Computed properties of Rb2AsGeH (P21/m)

This crystal was derived from Rb2SbSnH (P21/m) by replacing Sb by As, then replacing Sn by Ge.

How was it computed?
Structure relaxed by r2SCAN in the program VASP. Also run on that structure: G0W0@r2SCAN (VASP). Relaxed separately: PBEsol (VASP).

Computing times, on virtual CPUs of a shared Intel Xeon server
Method | k-points | One run
r2SCAN (VASP) | 4×7×3 | not given
r2SCAN (GPAW) | 4×7×3 | 9.9 min on 8 CPUs
PBEsol (VASP) | 4×7×3 | not given
TPSS (VASP) | 4×7×3 | not given
HSE06 (VASP) | 2×4×2 | not given
HSE12 (VASP) | 2×4×2 | not given
G0W0@r2SCAN (VASP) | 2×4×2 | not given
evGW0@PBEsol (VASP) | 2×4×2 | not given
One run is the wall time to compute the 10-atom cell from scratch, at fixed geometry with those k-points, plus any analysis of its bands, orbitals and charges, which differs between methods.

The G0W0@r2SCAN gap is rough, as its basis and k-mesh aren't fully converged.

Where are the atoms?
data_Rb2AsGeH
_symmetry_space_group_name_H-M 'P21/m'
_symmetry_Int_Tables_number 11
_cell_length_a 6.713
_cell_length_b 4.006
_cell_length_c 10.804
_cell_angle_alpha 90
_cell_angle_beta 101.13
_cell_angle_gamma 90
loop_
_atom_site_label
_atom_site_fract_x
_atom_site_fract_y
_atom_site_fract_z
H1 0.4537 0.75 0.2193
Rb1 0.2069 0.75 0.4131
Rb2 0.2836 0.25 0.0629
Ge1 0.3168 0.25 0.6944
As1 0.8299 0.25 0.2067

Ge has 2 As at 2.56 and 1 H at 1.64 Å.

What does the calculation predict?
Property | r2SCAN | G0W0@r2SCAN | PBEsol
Band gap (eV) | 0.54 | 1.33 | 0.20
Formation energy (eV/atom) | −0.386 | n/a | −0.292
Volume per atom (Å³) | 28.51 | n/a | 27.72
Bulk modulus (GPa) | 22 | n/a | 21
Harmonic-mean electron mass (m_e) | 0.206 | n/a | n/a
Harmonic-mean hole mass (m_e) | 0.46 | n/a | n/a

In r2SCAN the gap is direct. The self-consistent evGW0@PBEsol in the program VASP gives a band gap of 1.14 eV.

What is known of its stability?
At 0 K, PBEsol finds no imaginary vibration at the zone centre.